Relaxed structures: Bi2SSe2

Sheets with different numbers of (0001) layers were taken from layered Bi2SSe2, stacked as in the bulk. Indices refer to the conventional cell of the ordered crystal (R-3m). Each sheet stands free in vacuum, and its atoms and in-plane lattice relaxed.

Bi2SSe2 (R-3m), relaxed in PBE+D3(BJ) (GPAW):
{"group": "R-3m", "cell": {"a": 4.092, "c": 28.044}, "sites": [["Bi", "6c", 0, 0, 0.3977], ["S", "3a", 0, 0, 0], ["Se", "6c", 0, 0, 0.212]]}

A sheet of Bi2SSe2 (R-3m), 1 layer, relaxed in PBE+D3(BJ) (GPAW):
5
Lattice="4.0728 0 0 -2.0364 3.5271 0 0 0 19.8072" pbc="T T F"
Se 2.036 1.176 6.475
Bi 0 2.351 8.082
S 0 0 9.904
Bi 2.036 1.176 11.726
Se 0 2.351 13.332

A sheet of Bi2SSe2 (R-3m), 2 layers, relaxed in PBE+D3(BJ) (GPAW):
10
Lattice="4.0806 0 0 -2.0403 3.5339 0 0 0 29.1692" pbc="T T F"
Se 2.04 1.178 6.46
Bi 0 2.356 8.061
S 0 0 9.88
Bi 2.04 1.178 11.691
Se 0 2.356 13.297
Se 0 0 15.872
Bi 2.04 1.178 17.478
S 0 2.356 19.29
Bi 0 0 21.108
Se 2.04 1.178 22.709
